Relaxed structures: YTaO4

Films of YTaO4 with (010) faces were cut to different thicknesses. Each has the bulk's composition, and bare surfaces. Indices refer to the conventional cell of the ordered crystal (C2/c). The in-plane lattice was held at the bulk's, and all atoms relaxed.

The (010) surface of YTaO4 (C2/c), 5.5 Å film, relaxed in PBE (VASP):
12
Lattice="5.364 0 0 -0.4958 5.0708 0 0 0 17.8343" pbc="T T F"
O 0.964 2.835 6.553
O 3.656 4.772 6.553
Ta -0.372 3.803 7.426
Y 2.558 1.268 7.558
O 1.001 0.056 8.455
O 4.115 2.479 8.455
O 3.683 0.056 9.379
O 1.433 2.479 9.379
Y -0.124 1.268 10.276
Ta 2.31 3.803 10.408
O 3.646 2.835 11.282
O 0.974 4.772 11.282

The (010) surface of YTaO4 (C2/c), 11.1 Å film, relaxed in PBE (VASP):
24
Lattice="5.364 0 0 -0.4958 5.0708 0 0 0 23.3713" pbc="T T F"
O 0.976 2.872 6.538
O 3.644 4.734 6.538
Ta -0.372 3.803 7.425
Y 2.558 1.268 7.551
O 0.943 0.118 8.432
O 4.173 2.418 8.432
O 1.519 2.599 9.36
O 3.101 5.008 9.36
Y -0.124 1.268 10.222
Ta 2.31 3.803 10.561
O 3.72 2.675 11.317
O 0.9 4.931 11.317
O 3.968 0.139 12.054
O 1.148 2.396 12.054
Ta 2.558 1.268 12.81
Y -0.372 3.803 13.149
O 1.767 0.063 14.012
O 3.349 2.472 14.012
O 0.695 2.653 14.939
O 3.925 4.953 14.939
Y 2.31 3.803 15.821
Ta -0.124 1.268 15.947
O 1.224 0.337 16.834
O 3.892 2.198 16.834

The (010) surface of YTaO4 (C2/c), 16.6 Å film, relaxed in PBE (VASP):
36
Lattice="5.364 0 0 -0.4958 5.0708 0 0 0 28.9083" pbc="T T F"
O 0.975 2.872 6.534
O 3.645 4.734 6.534
Ta -0.372 3.803 7.422
Y 2.558 1.268 7.547
O 0.943 0.117 8.43
O 4.173 2.418 8.43
O 1.521 2.6 9.353
O 3.1 5.006 9.353
Y -0.124 1.268 10.219
Ta 2.31 3.803 10.556
O 3.718 2.677 11.318
O 0.903 4.929 11.318
O 3.978 0.151 12.04
O 1.138 2.384 12.04
Ta 2.558 1.268 12.801
Y -0.372 3.803 13.144
O 1.836 0.009 13.995
O 3.28 2.526 13.995
O 4.518 0.009 14.914
O 0.598 2.526 14.914
Y 2.31 3.803 15.764
Ta -0.124 1.268 16.108
O 1.296 0.151 16.868
O 3.82 2.384 16.868
O 1.036 2.677 17.59
O 3.585 4.929 17.59
Ta -0.372 3.803 18.352
Y 2.558 1.268 18.689
O 4.203 2.6 19.555
O 0.418 5.006 19.555
O 3.625 0.117 20.479
O 1.491 2.418 20.479
Y -0.124 1.268 21.361
Ta 2.31 3.803 21.486
O 3.657 2.872 22.375
O 0.963 4.734 22.375
